Relaxed structures: BePbZn2S4

In BePbZn2S4, a fraction x of the Zn atoms was replaced by Cd. Every composition used one cell of 8 atoms with 2 of these sites, and the atoms and the lattice relaxed.

BePbZn2S4 (I-42m), relaxed in WC (GPAW):
{"group": "I-42m", "cell": {"a": 5.767, "c": 9.804}, "sites": [["Be", "2a", 0, 0, 0], ["Pb", "2b", 0, 0, 0.5], ["S", "8i", 0.1996, 0.1996, 0.8643], ["Zn", "4d", 0, 0.5, 0.25]]}

BePbZn2S4 (I-42m), relaxed in vdW-DF3-opt1 (Quantum ESPRESSO):
{"group": "I-42m", "cell": {"a": 5.813, "c": 9.615}, "sites": [["Be", "2a", 0, 0, 0], ["Pb", "2b", 0, 0, 0.5], ["S", "8i", 0.1989, 0.1989, 0.8642], ["Zn", "4d", 0, 0.5, 0.25]]}

BePbZnCdS4 (I-4), relaxed in PBEsol (our DFT code):
{"group": "I-4", "cell": {"a": 5.909, "c": 9.866}, "sites": [["Be", "2a", 0, 0, 0], ["Cd", "2d", 0, 0.5, 0.75], ["Pb", "2b", 0, 0, 0.5], ["S", "8g", 0.1849, 0.7862, 0.129], ["Zn", "2c", 0, 0.5, 0.25]]}

BePbZnCdS4 (I-4), relaxed in r2SCAN (our DFT code):
{"group": "I-4", "cell": {"a": 5.97, "c": 9.89}, "sites": [["Be", "2a", 0, 0, 0], ["Cd", "2d", 0, 0.5, 0.75], ["Pb", "2b", 0, 0, 0.5], ["S", "8g", 0.1845, 0.7855, 0.1289], ["Zn", "2c", 0, 0.5, 0.25]]}

BePbZnCdS4 (I-4), relaxed in WC (GPAW):
{"group": "I-4", "cell": {"a": 5.906, "c": 9.893}, "sites": [["Be", "2a", 0, 0, 0], ["Cd", "2d", 0, 0.5, 0.75], ["Pb", "2b", 0, 0, 0.5], ["S", "8g", 0.1855, 0.7857, 0.1291], ["Zn", "2c", 0, 0.5, 0.25]]}

BePbZnCdS4 (I-4), relaxed in vdW-DF3-opt1 (Quantum ESPRESSO):
{"group": "I-4", "cell": {"a": 5.958, "c": 9.689}, "sites": [["Be", "2a", 0, 0, 0], ["Cd", "2d", 0, 0.5, 0.75], ["Pb", "2b", 0, 0, 0.5], ["S", "8g", 0.1844, 0.786, 0.129], ["Zn", "2c", 0, 0.5, 0.25]]}

BePbCd2S4 (I-42m), relaxed in PBEsol (our DFT code):
{"group": "I-42m", "cell": {"a": 5.992, "c": 10.267}, "sites": [["Be", "2a", 0, 0, 0], ["Cd", "4d", 0, 0.5, 0.25], ["Pb", "2b", 0, 0, 0.5], ["S", "8i", 0.2001, 0.2001, 0.8783]]}

BePbCd2S4 (I-42m), relaxed in r2SCAN (our DFT code):
{"group": "I-42m", "cell": {"a": 6.062, "c": 10.283}, "sites": [["Be", "2a", 0, 0, 0], ["Cd", "4d", 0, 0.5, 0.25], ["Pb", "2b", 0, 0, 0.5], ["S", "8i", 0.2002, 0.2002, 0.8784]]}
